Relaxed structures: Zr2TiVSi4

Hydrostatic pressure was applied to Zr2TiVSi4. The atoms and the lattice relaxed at each pressure.

Zr2TiVSi4 (started in Pmmm), at 2.5 GPa, relaxed in PBE (GPAW):
{"group": "Pmm2", "cell": {"a": 3.684, "b": 7.549, "c": 4.502}, "sites": [["Si", "2g", 0, 0.2684, 0.5507], ["Si", "2h", 0.5, 0.2701, 0.0511], ["Ti", "1d", 0.5, 0.5, 0.5508], ["V", "1b", 0, 0.5, 0.0504], ["Zr", "1a", 0, 0, 0.0506], ["Zr", "1c", 0.5, 0, 0.5506]]}

Zr2TiVSi4 (started in Pmmm), at 5 GPa, relaxed in PBE (GPAW):
{"group": "Pmm2", "cell": {"a": 3.665, "b": 7.525, "c": 4.459}, "sites": [["Si", "2g", 0, 0.2686, 0.5508], ["Si", "2h", 0.5, 0.27, 0.0509], ["Ti", "1d", 0.5, 0.5, 0.5508], ["V", "1b", 0, 0.5, 0.0506], ["Zr", "1a", 0, 0, 0.0507], ["Zr", "1c", 0.5, 0, 0.5507]]}

Zr2TiVSi4 (started in Pmmm), at 7.5 GPa, relaxed in PBE (GPAW):
{"group": "Pmm2", "cell": {"a": 3.647, "b": 7.505, "c": 4.418}, "sites": [["Si", "2g", 0, 0.2687, 0.5515], ["Si", "2h", 0.5, 0.2699, 0.0505], ["Ti", "1d", 0.5, 0.5, 0.5499], ["V", "1b", 0, 0.5, 0.0504], ["Zr", "1a", 0, 0, 0.0509], ["Zr", "1c", 0.5, 0, 0.5508]]}
